Relaxed structures: HfTiNbN3

In HfTiNbN3, one N atom in 27 (next to 3 Hf and 3 Nb) was replaced by B, C or S. All runs used one cell of 54 atoms, in which the atoms and the lattice relaxed.

HfTiNbN3 (P3m1), relaxed in PBEsol:
{"group": "P3m1", "cell": {"a": 3.09, "c": 7.566}, "sites": [["Hf", "1c", "2/3", "1/3", 0.3296], ["N", "1a", 0, 0, 0.5011], ["N", "1b", "1/3", "2/3", 0.1564], ["N", "1c", "2/3", "1/3", 0.8449], ["Nb", "1b", "1/3", "2/3", 0.6747], ["Ti", "1a", 0, 0, 0.9933]]}

HfTiNbN3 (P3m1), relaxed in r2SCAN+rVV10:
{"group": "P3m1", "cell": {"a": 3.106, "c": 7.595}, "sites": [["Hf", "1c", "2/3", "1/3", 0.33], ["N", "1a", 0, 0, 0.4985], ["N", "1b", "1/3", "2/3", 0.1583], ["N", "1c", "2/3", "1/3", 0.8465], ["Nb", "1b", "1/3", "2/3", 0.6748], ["Ti", "1a", 0, 0, 0.992]]}

B substituting for N (next to 3 Hf and 3 Nb) in HfTiNbN3 (P3m1), 1 in 27, relaxed in r2SCAN:
{"group": "R3m", "cell": {"a": 9.383, "c": 22.808}, "sites": [["B", "3a", 0, 0, 0.1651], ["Hf", "9b", 0.2205, 0.1102, 0.2226], ["Hf", "9b", 0.2216, 0.4431, 0.2237], ["Hf", "9b", 0.2216, 0.1108, 0.8907], ["N", "3a", 0, 0, 0.5055], ["N", "3a", 0, 0, 0.8374], ["N", "9b", 0.1078, 0.5539, 0.9471], ["N", "9b", 0.1099, 0.5549, 0.2802], ["N", "9b", 0.111, 0.222, 0.9475], ["N", "9b", 0.2169, 0.4337, 0.3856], ["N", "9b", 0.2182, 0.4364, 0.7195], ["N", "9b", 0.2208, 0.4416, 0.0503], ["N", "18c", 0.0002, 0.3373, 0.1657], ["Nb", "9b", 0.1015, 0.2029, 0.4415], ["Nb", "9b", 0.1028, 0.2056, 0.7744], ["Nb", "9b", 0.1078, 0.2155, 0.1077], ["Ti", "3a", 0, 0, 0.0042], ["Ti", "3a", 0, 0, 0.3345], ["Ti", "3a", 0, 0, 0.6698], ["Ti", "18c", 0.0002, 0.3338, 0.3361]]}

B substituting for N (next to 3 Hf and 3 Nb) in HfTiNbN3 (P3m1), 1 in 27, relaxed in PBEsol:
{"group": "R3m", "cell": {"a": 9.297, "c": 22.699}, "sites": [["B", "3a", 0, 0, 0.1644], ["Hf", "9b", 0.2217, 0.1108, 0.8905], ["Hf", "9b", 0.2221, 0.4442, 0.2234], ["Hf", "9b", 0.2221, 0.4442, 0.8902], ["N", "3a", 0, 0, 0.5002], ["N", "3a", 0, 0, 0.8338], ["N", "9b", 0.1091, 0.5545, 0.9479], ["N", "9b", 0.1102, 0.2205, 0.9485], ["N", "9b", 0.1108, 0.5554, 0.2811], ["N", "9b", 0.2211, 0.1106, 0.3839], ["N", "9b", 0.2213, 0.4426, 0.3852], ["N", "9b", 0.2216, 0.4431, 0.719], ["N", "18c", 0.0001, 0.3354, 0.166], ["Nb", "9b", 0.1091, 0.2183, 0.4411], ["Nb", "9b", 0.1096, 0.2193, 0.7751], ["Nb", "9b", 0.1108, 0.5554, 0.7751], ["Ti", "3a", 0, 0, 0.0033], ["Ti", "3a", 0, 0, 0.3356], ["Ti", "3a", 0, 0, 0.6689], ["Ti", "18c", 0.0001, 0.3338, 0.0024]]}

B substituting for N (next to 3 Hf and 3 Nb) in HfTiNbN3 (P3m1), 1 in 27, relaxed in r2SCAN+rVV10:
{"group": "R3m", "cell": {"a": 9.361, "c": 22.757}, "sites": [["B", "3a", 0, 0, 0.1651], ["Hf", "9b", 0.2208, 0.1104, 0.2227], ["Hf", "9b", 0.2216, 0.4431, 0.2237], ["Hf", "9b", 0.2218, 0.1109, 0.8907], ["N", "3a", 0, 0, 0.5053], ["N", "3a", 0, 0, 0.8373], ["N", "9b", 0.108, 0.554, 0.9473], ["N", "9b", 0.11, 0.555, 0.2804], ["N", "9b", 0.1109, 0.2218, 0.9476], ["N", "9b", 0.2171, 0.4343, 0.3856], ["N", "9b", 0.2184, 0.4368, 0.7194], ["N", "9b", 0.2208, 0.4417, 0.0501], ["N", "18c", 0.0001, 0.3371, 0.1657], ["Nb", "9b", 0.1019, 0.2039, 0.4415], ["Nb", "9b", 0.1033, 0.2066, 0.7746], ["Nb", "9b", 0.1083, 0.2165, 0.1078], ["Ti", "3a", 0, 0, 0.0042], ["Ti", "3a", 0, 0, 0.3347], ["Ti", "3a", 0, 0, 0.6696], ["Ti", "18c", 0.0003, 0.3339, 0.336]]}

C substituting for N (next to 3 Hf and 3 Nb) in HfTiNbN3 (P3m1), 1 in 27, relaxed in r2SCAN:
{"group": "R3m", "cell": {"a": 9.37, "c": 22.792}, "sites": [["C", "3a", 0, 0, 0.1671], ["Hf", "9b", 0.2198, 0.1099, 0.2224], ["Hf", "9b", 0.2219, 0.4438, 0.2237], ["Hf", "9b", 0.222, 0.111, 0.8907], ["N", "3a", 0, 0, 0.5049], ["N", "3a", 0, 0, 0.8379], ["N", "9b", 0.109, 0.5545, 0.9469], ["N", "9b", 0.1098, 0.5549, 0.2803], ["N", "9b", 0.1102, 0.5551, 0.6138], ["N", "9b", 0.2172, 0.4345, 0.3854], ["N", "9b", 0.2177, 0.4355, 0.7194], ["N", "9b", 0.2195, 0.439, 0.0509], ["N", "18c", 0.0025, 0.3334, 0.4989], ["Nb", "9b", 0.102, 0.204, 0.4413], ["Nb", "9b", 0.1023, 0.2045, 0.7746], ["Nb", "9b", 0.1055, 0.211, 0.1081], ["Ti", "3a", 0, 0, 0.0039], ["Ti", "3a", 0, 0, 0.3351], ["Ti", "3a", 0, 0, 0.669], ["Ti", "18c", 0.0004, 0.3335, 0.6694]]}

C substituting for N (next to 3 Hf and 3 Nb) in HfTiNbN3 (P3m1), 1 in 27, relaxed in PBEsol:
{"group": "R3m", "cell": {"a": 9.285, "c": 22.681}, "sites": [["C", "3a", 0, 0, 0.1657], ["Hf", "9b", 0.2208, 0.1104, 0.223], ["Hf", "9b", 0.2218, 0.1109, 0.8904], ["Hf", "9b", 0.222, 0.111, 0.5568], ["N", "3a", 0, 0, 0.5003], ["N", "3a", 0, 0, 0.834], ["N", "9b", 0.11, 0.555, 0.9478], ["N", "9b", 0.1106, 0.5553, 0.2812], ["N", "9b", 0.1109, 0.2219, 0.9481], ["N", "9b", 0.221, 0.442, 0.3851], ["N", "9b", 0.2213, 0.4427, 0.7189], ["N", "9b", 0.2216, 0.4433, 0.0513], ["N", "18c", 0.0001, 0.3347, 0.1659], ["Nb", "9b", 0.1089, 0.2179, 0.4412], ["Nb", "9b", 0.1091, 0.2182, 0.775], ["Nb", "9b", 0.1093, 0.2186, 0.109], ["Ti", "3a", 0, 0, 0.0027], ["Ti", "3a", 0, 0, 0.3358], ["Ti", "3a", 0, 0, 0.6689], ["Ti", "18c", 0.0002, 0.3335, 0.0023]]}

C substituting for N (next to 3 Hf and 3 Nb) in HfTiNbN3 (P3m1), 1 in 27, relaxed in r2SCAN+rVV10:
{"group": "R3m", "cell": {"a": 9.349, "c": 22.741}, "sites": [["C", "3a", 0, 0, 0.1671], ["Hf", "9b", 0.2199, 0.11, 0.2224], ["Hf", "9b", 0.2219, 0.4438, 0.2237], ["Hf", "9b", 0.222, 0.111, 0.8907], ["N", "3a", 0, 0, 0.5048], ["N", "3a", 0, 0, 0.8377], ["N", "9b", 0.1091, 0.5546, 0.947], ["N", "9b", 0.1099, 0.5549, 0.2804], ["N", "9b", 0.1103, 0.5552, 0.6139], ["N", "9b", 0.2174, 0.4347, 0.3854], ["N", "9b", 0.2179, 0.4359, 0.7193], ["N", "9b", 0.2196, 0.4391, 0.0508], ["N", "18c", 0.0024, 0.3334, 0.4989], ["Nb", "9b", 0.1024, 0.2049, 0.4413], ["Nb", "9b", 0.1028, 0.2055, 0.7746], ["Nb", "9b", 0.1059, 0.2118, 0.1082], ["Ti", "3a", 0, 0, 0.0038], ["Ti", "3a", 0, 0, 0.3352], ["Ti", "3a", 0, 0, 0.6691], ["Ti", "18c", 0.0004, 0.3334, 0.6693]]}

S substituting for N (next to 3 Hf and 3 Nb) in HfTiNbN3 (P3m1), 1 in 27, relaxed in r2SCAN:
{"group": "R3m", "cell": {"a": 9.406, "c": 22.944}, "sites": [["Hf", "9b", 0.2151, 0.4302, 0.8947], ["Hf", "9b", 0.2215, 0.1108, 0.8902], ["Hf", "9b", 0.2219, 0.4438, 0.2233], ["N", "3a", 0, 0, 0.5002], ["N", "3a", 0, 0, 0.8341], ["N", "9b", 0.1088, 0.2176, 0.949], ["N", "9b", 0.1097, 0.5548, 0.946], ["N", "9b", 0.1106, 0.2212, 0.6138], ["N", "9b", 0.2074, 0.1037, 0.3801], ["N", "9b", 0.219, 0.1095, 0.7183], ["N", "9b", 0.2203, 0.1102, 0.0543], ["N", "18c", 0.0003, 0.3344, 0.168], ["Nb", "9b", 0.079, 0.5395, 0.7704], ["Nb", "9b", 0.1088, 0.5544, 0.1081], ["Nb", "9b", 0.1094, 0.5547, 0.4426], ["S", "3a", 0, 0, 0.1601], ["Ti", "3a", 0, 0, 0.0031], ["Ti", "3a", 0, 0, 0.3346], ["Ti", "3a", 0, 0, 0.6698], ["Ti", "18c", 0.0007, 0.3319, 0.6697]]}

S substituting for N (next to 3 Hf and 3 Nb) in HfTiNbN3 (P3m1), 1 in 27, relaxed in PBEsol:
{"group": "R3m", "cell": {"a": 9.336, "c": 22.797}, "sites": [["Hf", "9b", 0.2159, 0.4317, 0.8947], ["Hf", "9b", 0.2214, 0.1107, 0.8903], ["Hf", "9b", 0.222, 0.444, 0.2233], ["N", "3a", 0, 0, 0.499], ["N", "3a", 0, 0, 0.833], ["N", "9b", 0.1086, 0.2171, 0.9497], ["N", "9b", 0.109, 0.5545, 0.9472], ["N", "9b", 0.1105, 0.2211, 0.6144], ["N", "9b", 0.2089, 0.1045, 0.3811], ["N", "9b", 0.2191, 0.1096, 0.7189], ["N", "9b", 0.2206, 0.1103, 0.0542], ["N", "18c", 0.0003, 0.3347, 0.1671], ["Nb", "9b", 0.0806, 0.5403, 0.7709], ["Nb", "9b", 0.1084, 0.5542, 0.4426], ["Nb", "9b", 0.1088, 0.5544, 0.108], ["S", "3a", 0, 0, 0.1599], ["Ti", "3a", 0, 0, 0.0035], ["Ti", "3a", 0, 0, 0.3341], ["Ti", "3a", 0, 0, 0.6697], ["Ti", "18c", 0.0021, 0.3353, 0.3354]]}

S substituting for N (next to 3 Hf and 3 Nb) in HfTiNbN3 (P3m1), 1 in 27, relaxed in r2SCAN+rVV10:
{"group": "R3m", "cell": {"a": 9.384, "c": 22.904}, "sites": [["Hf", "9b", 0.2152, 0.4305, 0.8946], ["Hf", "9b", 0.2215, 0.1107, 0.8902], ["Hf", "9b", 0.2219, 0.4438, 0.2233], ["N", "3a", 0, 0, 0.5001], ["N", "3a", 0, 0, 0.834], ["N", "9b", 0.1088, 0.2175, 0.9492], ["N", "9b", 0.1096, 0.5548, 0.9461], ["N", "9b", 0.1106, 0.2212, 0.6139], ["N", "9b", 0.2073, 0.1037, 0.3801], ["N", "9b", 0.219, 0.1095, 0.7183], ["N", "9b", 0.2204, 0.1102, 0.0542], ["N", "18c", 0.0004, 0.3345, 0.168], ["Nb", "9b", 0.0791, 0.5396, 0.7704], ["Nb", "9b", 0.1087, 0.5544, 0.1081], ["Nb", "9b", 0.1092, 0.5546, 0.4427], ["S", "3a", 0, 0, 0.16], ["Ti", "3a", 0, 0, 0.0032], ["Ti", "3a", 0, 0, 0.3343], ["Ti", "3a", 0, 0, 0.6698], ["Ti", "18c", 0.0006, 0.332, 0.6695]]}
